Relaxed structures: Sc4TaN5

In Sc4TaN5, a fraction x of the N atoms was replaced by P. Every composition used one cell of 10 atoms with 5 of these sites, and the atoms and the lattice relaxed.

Sc4TaN5 (Immm), relaxed in PBEsol (VASP):
{"group": "Immm", "cell": {"a": 3.133, "b": 4.418, "c": 15.738}, "sites": [["N", "2d", 0, 0.5, 0], ["N", "4j", 0, 0.5, 0.1998], ["N", "4j", 0, 0.5, 0.4033], ["Sc", "4i", 0, 0, 0.1996], ["Sc", "4i", 0, 0, 0.399], ["Ta", "2a", 0, 0, 0]]}

Sc4TaN5 (Immm), relaxed in vdW-DF2 (VASP):
{"group": "Immm", "cell": {"a": 3.215, "b": 4.531, "c": 16.143}, "sites": [["N", "2d", 0, 0.5, 0], ["N", "4j", 0, 0.5, 0.1998], ["N", "4j", 0, 0.5, 0.4028], ["Sc", "4i", 0, 0, 0.1998], ["Sc", "4i", 0, 0, 0.3989], ["Ta", "2a", 0, 0, 0]]}

Sc4TaPN4 (Immm), relaxed in PBEsol (VASP):
{"group": "Immm", "cell": {"a": 3.192, "b": 4.699, "c": 16.206}, "sites": [["N", "4j", 0, 0.5, 0.205], ["N", "4j", 0, 0.5, 0.4009], ["P", "2d", 0, 0.5, 0], ["Sc", "4i", 0, 0, 0.1967], ["Sc", "4i", 0, 0, 0.3841], ["Ta", "2a", 0, 0, 0]]}

Sc4TaPN4 (Immm), relaxed in vdW-DF2 (VASP):
{"group": "Immm", "cell": {"a": 3.279, "b": 4.824, "c": 16.646}, "sites": [["N", "4j", 0, 0.5, 0.2045], ["N", "4j", 0, 0.5, 0.3993], ["P", "2d", 0, 0.5, 0], ["Sc", "4i", 0, 0, 0.1968], ["Sc", "4i", 0, 0, 0.3837], ["Ta", "2a", 0, 0, 0]]}

Sc4TaP3N2 (Imm2), unstable to distortion according to a learned potential, relaxed in PBEsol (VASP):
{"group": "Imm2", "cell": {"a": 3.384, "b": 4.939, "c": 17.685}, "sites": [["N", "2b", 0, 0.5, 0.0059], ["N", "2b", 0, 0.5, 0.1953], ["P", "2b", 0, 0.5, 0.3961], ["P", "2b", 0, 0.5, 0.5993], ["P", "2b", 0, 0.5, 0.8079], ["Sc", "2a", 0, 0, 0.2002], ["Sc", "2a", 0, 0, 0.4225], ["Sc", "2a", 0, 0, 0.5976], ["Sc", "2a", 0, 0, 0.7745], ["Ta", "2a", 0, 0, 0.0006]]}

Sc4TaP3N2 (Imm2), unstable to distortion according to a learned potential, relaxed in vdW-DF2 (VASP):
{"group": "Imm2", "cell": {"a": 3.493, "b": 5.093, "c": 18.214}, "sites": [["N", "2b", 0, 0.5, 0.0058], ["N", "2b", 0, 0.5, 0.1966], ["P", "2b", 0, 0.5, 0.3986], ["P", "2b", 0, 0.5, 0.5996], ["P", "2b", 0, 0.5, 0.8061], ["Sc", "2a", 0, 0, 0.2005], ["Sc", "2a", 0, 0, 0.4218], ["Sc", "2a", 0, 0, 0.5965], ["Sc", "2a", 0, 0, 0.7735], ["Ta", "2a", 0, 0, 0.0011]]}

Sc4TaP4N (Immm), unstable to distortion according to a learned potential, relaxed in PBEsol (VASP):
{"group": "Immm", "cell": {"a": 3.491, "b": 5.058, "c": 18.203}, "sites": [["N", "2d", 0, 0.5, 0], ["P", "4j", 0, 0.5, 0.1937], ["P", "4j", 0, 0.5, 0.4028], ["Sc", "4i", 0, 0, 0.2003], ["Sc", "4i", 0, 0, 0.4168], ["Ta", "2a", 0, 0, 0]]}

Sc4TaP4N (Immm), unstable to distortion according to a learned potential, relaxed in vdW-DF2 (VASP):
{"group": "Immm", "cell": {"a": 3.61, "b": 5.225, "c": 18.716}, "sites": [["N", "2d", 0, 0.5, 0], ["P", "4j", 0, 0.5, 0.1942], ["P", "4j", 0, 0.5, 0.4035], ["Sc", "4i", 0, 0, 0.2009], ["Sc", "4i", 0, 0, 0.4166], ["Ta", "2a", 0, 0, 0]]}

Sc4TaP5 (Immm), relaxed in PBEsol (VASP):
{"group": "Immm", "cell": {"a": 3.662, "b": 5.168, "c": 18.388}, "sites": [["P", "2d", 0, 0.5, 0], ["P", "4j", 0, 0.5, 0.2002], ["P", "4j", 0, 0.5, 0.4037], ["Sc", "4i", 0, 0, 0.1976], ["Sc", "4i", 0, 0, 0.4003], ["Ta", "2a", 0, 0, 0]]}

Sc4TaP5 (Immm), relaxed in vdW-DF2 (VASP):
{"group": "Immm", "cell": {"a": 3.783, "b": 5.334, "c": 18.98}, "sites": [["P", "2d", 0, 0.5, 0], ["P", "4j", 0, 0.5, 0.2], ["P", "4j", 0, 0.5, 0.4037], ["Sc", "4i", 0, 0, 0.1981], ["Sc", "4i", 0, 0, 0.4002], ["Ta", "2a", 0, 0, 0]]}
